Relaxed structures: Ta

Biaxial strain was applied to pure Ta in the (001) plane. Positive strain is tensile. The atoms and the rest of the lattice relaxed, so that the only stress is the imposed one.

Ta (P42/mnm), relaxed in PBE (VASP):
{"group": "P4_2/mnm", "cell": {"a": 10.245, "c": 5.337}, "sites": [["Ta", "2a", 0, 0, 0], ["Ta", "4g", 0.1049, 0.1049, 0.5], ["Ta", "8i", 0.0349, 0.3713, 0.5], ["Ta", "8i", 0.0674, 0.261, 0], ["Ta", "8j", 0.1813, 0.8187, 0.2506]]}

Ta (P42/mnm), -1% biaxial strain in the (001) plane, relaxed in PBE (VASP):
{"group": "P4_2/mnm", "cell": {"a": 10.142, "c": 5.392}, "sites": [["Ta", "2a", 0, 0, 0], ["Ta", "4g", 0.1048, 0.1048, 0.5], ["Ta", "8i", 0.0353, 0.3707, 0.5], ["Ta", "8i", 0.0673, 0.2617, 0], ["Ta", "8j", 0.1811, 0.8189, 0.2509]]}

Ta (P42/mnm), -0.5% biaxial strain in the (001) plane, relaxed in PBE (VASP):
{"group": "P4_2/mnm", "cell": {"a": 10.194, "c": 5.364}, "sites": [["Ta", "2a", 0, 0, 0], ["Ta", "4g", 0.1048, 0.1048, 0.5], ["Ta", "8i", 0.0351, 0.371, 0.5], ["Ta", "8i", 0.0673, 0.2614, 0], ["Ta", "8j", 0.1812, 0.8188, 0.2507]]}

Ta (P42/mnm), +0.5% biaxial strain in the (001) plane, relaxed in PBE (VASP):
{"group": "P4_2/mnm", "cell": {"a": 10.296, "c": 5.311}, "sites": [["Ta", "2a", 0, 0, 0], ["Ta", "4g", 0.1049, 0.1049, 0.5], ["Ta", "8i", 0.0346, 0.3716, 0.5], ["Ta", "8i", 0.0674, 0.2607, 0], ["Ta", "8j", 0.1814, 0.8186, 0.2505]]}

Ta (P42/mnm), +1% biaxial strain in the (001) plane, relaxed in PBE (VASP):
{"group": "P4_2/mnm", "cell": {"a": 10.347, "c": 5.287}, "sites": [["Ta", "2a", 0, 0, 0], ["Ta", "4g", 0.105, 0.105, 0.5], ["Ta", "8i", 0.0344, 0.3719, 0.5], ["Ta", "8i", 0.0674, 0.2603, 0], ["Ta", "8j", 0.1815, 0.8185, 0.2504]]}

Ta (P42/mnm), +1% biaxial strain in the (001) plane, other dimensions held, relaxed in PBE (VASP):
{"group": "P4_2/mnm", "cell": {"a": 10.347, "c": 5.337}, "sites": [["Ta", "2a", 0, 0, 0], ["Ta", "4g", 0.105, 0.105, 0.5], ["Ta", "8i", 0.0346, 0.3717, 0.5], ["Ta", "8i", 0.0675, 0.2606, 0], ["Ta", "8j", 0.1813, 0.8187, 0.2504]]}
